Relaxed structures: LiF

In LiF, a fraction x of the F atoms was replaced by Cl. Every composition used one cell of 8 atoms with 4 of these sites, and the atoms and the lattice relaxed.

LiF (Fm-3m), relaxed in r2SCAN+D3(BJ)-ATM:
{"group": "Fm-3m", "cell": {"a": 3.97}, "sites": [["F", "4b", 0, 0, 0.5], ["Li", "4a", 0, 0, 0]]}

Li4ClF3 (Pm-3m), unstable to distortion according to a learned potential, relaxed in r2SCAN:
{"group": "Pm-3m", "cell": {"a": 4.387}, "sites": [["Cl", "1b", 0.5, 0.5, 0.5], ["F", "3d", 0, 0, 0.5], ["Li", "1a", 0, 0, 0], ["Li", "3c", 0, 0.5, 0.5]]}

Li4ClF3 (Pm-3m), unstable to distortion according to a learned potential, relaxed in r2SCAN+D3(BJ)-ATM:
{"group": "Pm-3m", "cell": {"a": 4.362}, "sites": [["Cl", "1b", 0.5, 0.5, 0.5], ["F", "3d", 0, 0, 0.5], ["Li", "1a", 0, 0, 0], ["Li", "3c", 0, 0.5, 0.5]]}

Li2ClF (P4/mmm), relaxed in r2SCAN:
{"group": "P4/mmm", "cell": {"a": 3.343, "c": 4.6}, "sites": [["Cl", "1c", 0.5, 0.5, 0], ["F", "1b", 0, 0, 0.5], ["Li", "1a", 0, 0, 0], ["Li", "1d", 0.5, 0.5, 0.5]]}

Li2ClF (P4/mmm), relaxed in r2SCAN+D3(BJ)-ATM:
{"group": "P4/mmm", "cell": {"a": 3.321, "c": 4.574}, "sites": [["Cl", "1c", 0.5, 0.5, 0], ["F", "1b", 0, 0, 0.5], ["Li", "1a", 0, 0, 0], ["Li", "1d", 0.5, 0.5, 0.5]]}

Li4Cl3F (Pm-3m), unstable to distortion according to a learned potential, relaxed in r2SCAN:
{"group": "Pm-3m", "cell": {"a": 4.92}, "sites": [["Cl", "3d", 0, 0, 0.5], ["F", "1b", 0.5, 0.5, 0.5], ["Li", "1a", 0, 0, 0], ["Li", "3c", 0, 0.5, 0.5]]}

Li4Cl3F (Pm-3m), unstable to distortion according to a learned potential, relaxed in r2SCAN+D3(BJ)-ATM:
{"group": "Pm-3m", "cell": {"a": 4.886}, "sites": [["Cl", "3d", 0, 0, 0.5], ["F", "1b", 0.5, 0.5, 0.5], ["Li", "1a", 0, 0, 0], ["Li", "3c", 0, 0.5, 0.5]]}
